Relaxed structures: Ga5P3As2

In Ga5P3As2, every Ga atom was replaced by Al or In. Each began in the structure of Ga5P3As2, and the atoms and the lattice relaxed within its symmetry.

Al5P3As2 (R3m), relaxed in PBEsol (VASP):
{"group": "R3m", "cell": {"a": 3.927, "c": 48.105}, "sites": [["Al", "3a", 0, 0, 0], ["Al", "3a", 0, 0, 0.1992], ["Al", "3a", 0, 0, 0.4024], ["Al", "3a", 0, 0, 0.5976], ["Al", "3a", 0, 0, 0.8008], ["As", "3a", 0, 0, 0.051], ["As", "3a", 0, 0, 0.6487], ["P", "3a", 0, 0, 0.2485], ["P", "3a", 0, 0, 0.4517], ["P", "3a", 0, 0, 0.8501]]}

In5P3As2 (R3m), relaxed in PBEsol (VASP):
{"group": "R3m", "cell": {"a": 4.218, "c": 51.626}, "sites": [["As", "3a", 0, 0, 0.0509], ["As", "3a", 0, 0, 0.6487], ["In", "3a", 0, 0, 0], ["In", "3a", 0, 0, 0.1992], ["In", "3a", 0, 0, 0.4023], ["In", "3a", 0, 0, 0.5977], ["In", "3a", 0, 0, 0.8007], ["P", "3a", 0, 0, 0.2487], ["P", "3a", 0, 0, 0.4516], ["P", "3a", 0, 0, 0.8501]]}

Al5P3As2 (R3m), held on the lattice of Ga5P3As2, relaxed in PBEsol (VASP):
{"group": "R3m", "cell": {"a": 3.907, "c": 47.853}, "sites": [["Al", "3a", 0, 0, 0], ["Al", "3a", 0, 0, 0.1992], ["Al", "3a", 0, 0, 0.4024], ["Al", "3a", 0, 0, 0.5976], ["Al", "3a", 0, 0, 0.8008], ["As", "3a", 0, 0, 0.051], ["As", "3a", 0, 0, 0.6486], ["P", "3a", 0, 0, 0.2485], ["P", "3a", 0, 0, 0.4517], ["P", "3a", 0, 0, 0.8501]]}
